Relaxed structures: Hf3MoC2Si2

One point defect at a time was put into Hf3MoC2Si2: C vacancy (next to 3 Hf and 3 Mo); C vacancy (next to 6 Hf); Si vacancy (next to 3 Hf and 3 Mo). The perfect cell has 32 atoms. Its lattice was held, and the atoms relaxed.

A neutral C vacancy (next to 3 Hf and 3 Mo) in Hf3MoC2Si2 (P3m1), 32-atom cell, relaxed in r2SCAN:
{"group": "P3m1", "cell": {"a": 6.49, "c": 12.887}, "sites": [["C", "1a", 0, 0, 0.0039], ["C", "3d", 0.0003, 0.5001, 0.4885], ["C", "3d", 0.0004, 0.5002, 0.0053], ["Hf", "1b", "1/3", "2/3", 0.1068], ["Hf", "1c", "2/3", "1/3", 0.5889], ["Hf", "1c", "2/3", "1/3", 0.9064], ["Hf", "3d", 0.1664, 0.3329, 0.5834], ["Hf", "3d", 0.1671, 0.3342, 0.9063], ["Hf", "3d", 0.3325, 0.1662, 0.105], ["Mo", "1b", "1/3", "2/3", 0.4008], ["Mo", "3d", 0.3551, 0.1775, 0.3999], ["Si", "1b", "1/3", "2/3", 0.7454], ["Si", "1c", "2/3", "1/3", 0.2641], ["Si", "3d", 0.1588, 0.3175, 0.2647], ["Si", "3d", 0.3261, 0.1631, 0.7456]]}

A neutral C vacancy (next to 3 Hf and 3 Mo) in Hf3MoC2Si2 (P3m1), 32-atom cell, relaxed in PBEsol:
{"group": "P3m1", "cell": {"a": 6.422, "c": 12.902}, "sites": [["C", "1a", 0, 0, 0.0042], ["C", "3d", 0.0005, 0.5002, 0.4882], ["C", "3d", 0.0005, 0.5003, 0.0054], ["Hf", "1b", "1/3", "2/3", 0.1059], ["Hf", "1c", "2/3", "1/3", 0.5881], ["Hf", "1c", "2/3", "1/3", 0.9069], ["Hf", "3d", 0.1663, 0.3325, 0.5838], ["Hf", "3d", 0.167, 0.3341, 0.9066], ["Hf", "3d", 0.3328, 0.1664, 0.1043], ["Mo", "1b", "1/3", "2/3", 0.4016], ["Mo", "3d", 0.3535, 0.1767, 0.4004], ["Si", "1b", "1/3", "2/3", 0.7456], ["Si", "1c", "2/3", "1/3", 0.2637], ["Si", "3d", 0.1593, 0.3186, 0.2643], ["Si", "3d", 0.328, 0.164, 0.7458]]}

A neutral C vacancy (next to 6 Hf) in Hf3MoC2Si2 (P3m1), 32-atom cell, relaxed in r2SCAN:
{"group": "P3m1", "cell": {"a": 6.49, "c": 12.887}, "sites": [["C", "1a", 0, 0, 0.4884], ["C", "3d", 0.0001, 0.5, 0.0049], ["C", "3d", 0.001, 0.5005, 0.4879], ["Hf", "1b", "1/3", "2/3", 0.1037], ["Hf", "1c", "2/3", "1/3", 0.5825], ["Hf", "1c", "2/3", "1/3", 0.9086], ["Hf", "3d", 0.1665, 0.3329, 0.5854], ["Hf", "3d", 0.17, 0.3399, 0.9042], ["Hf", "3d", 0.3402, 0.1701, 0.1076], ["Mo", "1b", "1/3", "2/3", 0.4032], ["Mo", "3d", 0.3311, 0.1655, 0.4008], ["Si", "1b", "1/3", "2/3", 0.745], ["Si", "1c", "2/3", "1/3", 0.2635], ["Si", "3d", 0.1679, 0.3358, 0.2633], ["Si", "3d", 0.3375, 0.1687, 0.7461]]}

A neutral C vacancy (next to 6 Hf) in Hf3MoC2Si2 (P3m1), 32-atom cell, relaxed in PBEsol:
{"group": "P3m1", "cell": {"a": 6.422, "c": 12.902}, "sites": [["C", "1a", 0, 0, 0.488], ["C", "3d", 0, 0.5, 0.0049], ["C", "3d", 0.0007, 0.5003, 0.4877], ["Hf", "1b", "1/3", "2/3", 0.1031], ["Hf", "1c", "2/3", "1/3", 0.5832], ["Hf", "1c", "2/3", "1/3", 0.9084], ["Hf", "3d", 0.1665, 0.3329, 0.5856], ["Hf", "3d", 0.1697, 0.3393, 0.9046], ["Hf", "3d", 0.3394, 0.1697, 0.1065], ["Mo", "1b", "1/3", "2/3", 0.4039], ["Mo", "3d", 0.3317, 0.1659, 0.4017], ["Si", "1b", "1/3", "2/3", 0.7452], ["Si", "1c", "2/3", "1/3", 0.263], ["Si", "3d", 0.1678, 0.3356, 0.2628], ["Si", "3d", 0.3369, 0.1685, 0.7463]]}

A neutral Si vacancy (next to 3 Hf and 3 Mo) in Hf3MoC2Si2 (P3m1), 32-atom cell, relaxed in r2SCAN:
{"group": "P3m1", "cell": {"a": 6.49, "c": 12.887}, "sites": [["C", "1b", "1/3", "2/3", 0.0059], ["C", "1b", "1/3", "2/3", 0.4919], ["C", "3d", 0.3361, 0.1681, 0.0067], ["C", "3d", 0.3374, 0.1687, 0.4849], ["Hf", "1a", 0, 0, 0.579], ["Hf", "1a", 0, 0, 0.91], ["Hf", "1c", "2/3", "1/3", 0.1079], ["Hf", "3d", 0, 0.5, 0.9061], ["Hf", "3d", 0.1667, 0.3333, 0.1046], ["Hf", "3d", 0.5005, 0.001, 0.5863], ["Mo", "1c", "2/3", "1/3", 0.3967], ["Mo", "3d", 0.1756, 0.3512, 0.4032], ["Si", "1c", "2/3", "1/3", 0.747], ["Si", "3d", 0.0166, 0.5083, 0.2622], ["Si", "3d", 0.159, 0.3179, 0.7456]]}

A neutral Si vacancy (next to 3 Hf and 3 Mo) in Hf3MoC2Si2 (P3m1), 32-atom cell, relaxed in PBEsol:
{"group": "P3m1", "cell": {"a": 6.422, "c": 12.902}, "sites": [["C", "1b", "1/3", "2/3", 0.0063], ["C", "1b", "1/3", "2/3", 0.4909], ["C", "3d", 0.3354, 0.1677, 0.0065], ["C", "3d", 0.3363, 0.1681, 0.4848], ["Hf", "1a", 0, 0, 0.5805], ["Hf", "1a", 0, 0, 0.9094], ["Hf", "1c", "2/3", "1/3", 0.1072], ["Hf", "3d", 0.0001, 0.5001, 0.9066], ["Hf", "3d", 0.1666, 0.3332, 0.1042], ["Hf", "3d", 0.5006, 0.0011, 0.586], ["Mo", "1c", "2/3", "1/3", 0.3972], ["Mo", "3d", 0.1742, 0.3483, 0.4039], ["Si", "1c", "2/3", "1/3", 0.7469], ["Si", "3d", 0.0166, 0.5083, 0.2618], ["Si", "3d", 0.1609, 0.3217, 0.7458]]}
